HoFe3Cu2 (P6/mmm)

HoFe3Cu2 was built from HoCo3Cu2 (P6/mmm) by replacing Co by Fe.

Our DFT code relaxed the cell in PBEsol, with our DFT code's soft PAW datasets, plane waves to 420 eV, Gaussian smearing of 0.1 eV. That geometry also served for the hybrid HSE06 (our DFT code) and BLYP+U (VASP; U = 6 eV on Ho f). A copy was also relaxed with the machine-learned potential MACE-MPA-0.

Computing times, on virtual CPUs of a shared AMD EPYC server
Method | k-points | One run
PBEsol (our DFT code) | 8×8×9 | 64 s on 2 CPUs
BLYP+U (VASP) | 8×8×9 | not given
r2SCAN (our DFT code) | 8×8×9 | 1.7 min on 1 CPU
HSE06 (our DFT code) | 7×7×7 | 5.1 min on 8 CPUs
MACE-MPA-0 | n/a | under 1 s on 1 CPU
PBEsol+DMFT (w2dynamics) | 14×14×14 | not given
One run is the wall time to compute the 6-atom cell from scratch, at fixed geometry with those k-points, plus any analysis of its bands, orbitals and charges, which differs between methods. DMFT's k-points and times are for primitive cells, which can have fewer atoms, and one run covers its bands and all the iterations of its loop.

PBEsol: Without U the 4f levels lie too near the Fermi level. HSE06: An open 4f shell can settle in one of several states, which need not be the lowest. BLYP+U: An open 4f shell can settle in one of several states. HSE06 tends to make a metal's bands too wide and its moments too large, so a GGA is often nearer to measurement. The density of states is a broadened average over interpolated bands, and can be 20% or more from the value at the Fermi level itself. The spins were started parallel, and another order may lie lower.

Hexagonal, P6/mmm (No. 191), with a = 4.817 Å, c = 4.101 Å
Fe 3g (0, 1/2, 1/2)
Cu 2c (1/3, 2/3, 0)
Ho 1a (0, 0, 0)

At 0 K, MACE-MPA-0 finds no imaginary vibration in a supercell of 48 atoms. In PBEsol it is unstable against its elements.

Formation energy (eV/atom): PBEsol gives 0.036, MACE-MPA-0 gives −0.017
Spin moment per atom (μB): PBEsol gives 1.59, HSE06 gives 2.06, BLYP+U gives 1.55
Volume per atom (Å³): PBEsol gives 13.74, MACE-MPA-0 gives 14.82
Bulk modulus (GPa): MACE-MPA-0 gives 106
Density of states at E_F (states/eV per atom): PBEsol gives 1.82, HSE06 gives 0.39, BLYP+U gives 1.17

It has no band gap in PBEsol, and the states at the Fermi level are mainly Ho f and Fe d. It has none in HSE06 either. In VASP, PBEsol gives a density of states at E_F of 2.55 states/eV per atom. All-electron PBEsol in the program FLEUR has no result, as it didn't converge within the allowed steps. Dynamical mean-field theory (PBEsol+DMFT in w2dynamics; U = 6.6 eV and J = 0.82 eV on Fe d; no 4f states) describes the paramagnet at 600 K. Such results depend on U and J. The paramagnet is a metal whose quasiparticles are damped, so its mass enhancement is rough. It has a mass enhancement of 3.2 and unscreened d moments of up to 1.5 μB.